Trigonal TaMo3S2Se4Te2 from first principles

This crystal was built from WMo3S2Se4Te2 (P3m1) by replacing W by Ta.

Method
Structure relaxed by rev-vdW-DF2 in the program VASP. Also run on that structure: the hybrid HSE06+D3(BJ) (VASP).

Computing times, on virtual CPUs of a shared Intel Xeon server
Method | k-points | One run
rev-vdW-DF2 (VASP) | 11×11×1 | not given
r2SCAN+D3(BJ) (GPAW) | 11×11×1 | 3 min on 8 CPUs
HSE06+D3(BJ) (VASP) | 10×10×1 | not given
One run is the wall time to compute the 12-atom cell from scratch, at fixed geometry with those k-points, plus any analysis of its bands, orbitals and charges, which differs between methods. HSE06+D3(BJ) (VASP) takes its exact exchange from every second k-point along each axis.

The formation energy's elemental references include the S8 molecule. HSE06+D3(BJ) tends to make a metal's bands too wide and its moments too large, so a GGA is often nearer to measurement. The density of states is a broadened average over interpolated bands, and can be 20% or more from the value at the Fermi level itself.

Structure
The crystal is trigonal (P3m1). Its primitive cell in POSCAR format:
TaMo3S2Se4Te2
1.0
3.3098 0 0
-1.6549 2.8664 0
0 0 26.6026
S Se Mo Te Ta
2 4 3 2 1
Direct
0 0 0.1979
0 0 0.3125
0 0 0.6725
0 0 0.7985
0.3333 0.6667 0.4281
0.3333 0.6667 0.554
0 0 0.4911
0.3333 0.6667 0.2552
0.3333 0.6667 0.7355
0.3333 0.6667 0.0774
0.3333 0.6667 0.9226
0 0 0.9999

Properties
Method | Formation energy (eV/atom) | Volume per atom (Å³) | Density of states within 0.4 eV of E_F (states/eV per atom)
rev-vdW-DF2 | −0.619 | 21.03 | 0.28
HSE06+D3(BJ) | n/a | n/a | 0.23

It has no band gap in rev-vdW-DF2, and the states at the Fermi level are mainly Ta d and Te p. It has none in HSE06+D3(BJ) either.